Relaxed structures: LiScPb2O6

One point defect at a time was put into LiScPb2O6: Li vacancy; O interstitial. The perfect cell has 40 atoms. Its lattice was held, and the atoms relaxed.

LiScPb2O6 (R3), relaxed in r2SCAN+rVV10:
{"group": "R3", "cell": {"a": 5.443, "c": 14.492}, "sites": [["Li", "3a", 0, 0, 0.0003], ["O", "9b", 0.0075, 0.711, 0.6097], ["O", "9b", 0.0112, 0.31, 0.1131], ["Pb", "3a", 0, 0, 0.2196], ["Pb", "3a", 0, 0, 0.7185], ["Sc", "3a", 0, 0, 0.5067]]}

A neutral Li vacancy in LiScPb2O6 (R3), 40-atom cell, spin-polarized, relaxed in r2SCAN:
{"group": "R3", "cell": {"a": 10.923, "c": 14.58}, "sites": [["Li", "9b", 0.1667, 0.3353, 0.3351], ["O", "9b", 0.0005, 0.6463, 0.3888], ["O", "9b", 0.0022, 0.843, 0.8805], ["O", "9b", 0.004, 0.1475, 0.3909], ["O", "9b", 0.0043, 0.3499, 0.8875], ["O", "9b", 0.0115, 0.8296, 0.2187], ["O", "9b", 0.0203, 0.1881, 0.7236], ["O", "9b", 0.1575, 0.4687, 0.7245], ["O", "9b", 0.1717, 0.6828, 0.2203], ["Pb", "3a", 0, 0, 0.2825], ["Pb", "3a", 0, 0, 0.7864], ["Pb", "9b", 0.1667, 0.8308, 0.1154], ["Pb", "9b", 0.1672, 0.8319, 0.6148], ["Sc", "3a", 0, 0, 0.4941], ["Sc", "9b", 0.1666, 0.3345, 0.827]]}

A neutral Li vacancy in LiScPb2O6 (R3), 40-atom cell, spin-polarized, relaxed in PBEsol:
{"group": "R3", "cell": {"a": 10.92, "c": 14.558}, "sites": [["Li", "9b", 0.1667, 0.3353, 0.3337], ["O", "9b", 0.0019, 0.6465, 0.3892], ["O", "9b", 0.0033, 0.8438, 0.8806], ["O", "9b", 0.0054, 0.1476, 0.3913], ["O", "9b", 0.0058, 0.3514, 0.888], ["O", "9b", 0.0114, 0.8283, 0.2193], ["O", "9b", 0.0201, 0.1893, 0.7239], ["O", "9b", 0.1594, 0.4694, 0.7249], ["O", "9b", 0.1728, 0.6839, 0.2207], ["Pb", "3a", 0, 0, 0.282], ["Pb", "3a", 0, 0, 0.7853], ["Pb", "9b", 0.1667, 0.8311, 0.1146], ["Pb", "9b", 0.1675, 0.8322, 0.6144], ["Sc", "3a", 0, 0, 0.4943], ["Sc", "9b", 0.1665, 0.3346, 0.827]]}

A neutral Li vacancy in LiScPb2O6 (R3), 40-atom cell, spin-polarized, relaxed in r2SCAN+rVV10:
{"group": "R3", "cell": {"a": 10.887, "c": 14.492}, "sites": [["Li", "9b", 0.1669, 0.3352, 0.3335], ["O", "9b", 0.0019, 0.6473, 0.3889], ["O", "9b", 0.0031, 0.8442, 0.8813], ["O", "9b", 0.005, 0.3511, 0.888], ["O", "9b", 0.0054, 0.1485, 0.391], ["O", "9b", 0.012, 0.829, 0.2195], ["O", "9b", 0.0194, 0.1885, 0.7236], ["O", "9b", 0.1599, 0.4709, 0.7244], ["O", "9b", 0.1721, 0.6837, 0.221], ["Pb", "3a", 0, 0, 0.2822], ["Pb", "3a", 0, 0, 0.7857], ["Pb", "9b", 0.1666, 0.8309, 0.1146], ["Pb", "9b", 0.1674, 0.832, 0.6145], ["Sc", "3a", 0, 0, 0.4946], ["Sc", "9b", 0.1667, 0.3346, 0.8273]]}

A neutral O interstitial in LiScPb2O6 (R3), 40-atom cell, relaxed in r2SCAN:
41
Lattice="5.4614 -3.1531 4.8601 0 6.3063 4.8601 -5.4614 -3.1531 4.8601" pbc="T T T"
O -0.87 -1.718 3.158
O 1.935 0.084 3.175
O -1.174 1.581 3.17
O 1.246 2.617 3.874
Pb -0.007 0.026 4.087
Li 5.417 -3.122 4.854
Li 2.676 1.571 4.939
O 3.508 -3.357 5.648
O -1.616 0.002 5.645
O -1.781 -3.362 5.748
O -4.699 -1.395 5.722
O 0.736 -1.398 5.677
O 3.827 0.01 5.695
O -1.943 3.332 5.662
O 1.169 4.842 5.702
O 0.769 1.299 5.785
Pb -2.725 -1.627 6.45
Pb 2.669 -1.585 6.515
Pb 0.027 3.179 6.46
Sc -0.067 -0.001 7.211
O -3.456 0.193 7.713
O 1.87 -3.063 8.044
O 4.639 1.704 8.026
O -0.881 -4.904 8.093
O -1.163 -1.523 8.06
O 1.8 -0.173 8.075
O -0.779 1.725 8.053
O 1.655 3.192 8.054
O -3.79 3.263 8.078
Pb 2.71 1.549 8.944
Pb -0.054 -3.137 8.963
Pb -2.652 1.745 9.038
Li 2.705 -1.595 9.68
Li 0.081 3.171 9.678
O 0.754 -1.767 10.49
O -1.974 0.211 10.529
O 1.13 1.585 10.535
Pb -0.011 0.003 11.379
Sc 2.734 1.603 12.016
Sc -0.047 -3.175 12.054
Sc -2.73 1.549 12.087

A neutral O interstitial in LiScPb2O6 (R3), 40-atom cell, relaxed in PBEsol:
41
Lattice="5.46 -3.1524 4.8528 0 6.3047 4.8528 -5.46 -3.1524 4.8528" pbc="T T T"
O -0.873 -1.727 3.155
O 1.948 0.087 3.171
O -1.183 1.59 3.173
O 1.222 2.604 3.878
Pb -0.006 0.028 4.074
Li 5.416 -3.123 4.827
Li 2.678 1.564 4.923
O 3.515 -3.364 5.641
O -1.613 0.017 5.648
O -1.765 -3.37 5.747
O -4.713 -1.395 5.719
O 0.72 -1.399 5.672
O 3.828 0.022 5.695
O -1.954 3.329 5.658
O 1.177 4.854 5.694
O 0.78 1.284 5.781
Pb -2.724 -1.628 6.429
Pb 0.032 3.178 6.432
Pb 2.665 -1.586 6.497
Sc -0.069 -0.005 7.204
O -3.477 0.174 7.724
O 1.883 -3.065 8.037
O -0.759 1.726 8.039
O 4.65 1.706 8.02
O 1.651 3.203 8.042
O -0.888 -4.913 8.084
O -1.166 -1.513 8.057
O 1.79 -0.186 8.07
O -3.796 3.281 8.069
Pb -0.053 -3.138 8.947
Pb 2.709 1.548 8.922
Pb -2.643 1.755 9.014
Li 0.084 3.174 9.64
Li 2.705 -1.594 9.651
O 0.768 -1.779 10.487
O -1.986 0.211 10.514
O 1.137 1.599 10.521
Pb -0.011 0.005 11.35
Sc -0.053 -3.174 12.04
Sc 2.737 1.605 11.997
Sc -2.727 1.549 12.066

A neutral O interstitial in LiScPb2O6 (R3), 40-atom cell, relaxed in r2SCAN+rVV10:
41
Lattice="5.4433 -3.1427 4.8306 0 6.2854 4.8306 -5.4433 -3.1427 4.8306" pbc="T T T"
O -0.866 -1.723 3.148
O 1.937 0.091 3.168
O -1.174 1.581 3.156
O 1.245 2.612 3.861
Pb -0.008 0.026 4.059
Li 5.401 -3.113 4.809
Li 2.675 1.558 4.892
O 3.509 -3.35 5.613
O 0.723 -1.405 5.644
O -1.614 0.014 5.611
O -1.944 3.309 5.628
O -1.761 -3.354 5.72
O -4.693 -1.398 5.686
O 3.81 0.02 5.66
O 1.161 4.841 5.672
O 0.781 1.289 5.752
Pb -2.718 -1.621 6.4
Pb 0.03 3.167 6.407
Pb 2.66 -1.581 6.465
Sc -0.07 -0.003 7.174
O -3.443 0.197 7.657
O 1.873 -3.051 8.004
O -1.171 -1.511 8.023
O 1.793 -0.184 8.033
O -0.767 1.723 8.012
O 4.633 1.703 7.987
O 1.643 3.185 8.012
O -3.786 3.258 8.039
O -0.879 -4.897 8.052
Pb -0.054 -3.126 8.901
Pb 2.701 1.542 8.884
Pb -2.643 1.739 8.982
Li 2.693 -1.59 9.609
Li 0.077 3.16 9.6
O 0.76 -1.761 10.423
O -1.978 0.202 10.465
O 1.123 1.592 10.471
Pb -0.012 0.005 11.301
Sc 2.728 1.596 11.948
Sc -0.049 -3.162 11.983
Sc -2.722 1.545 12.02
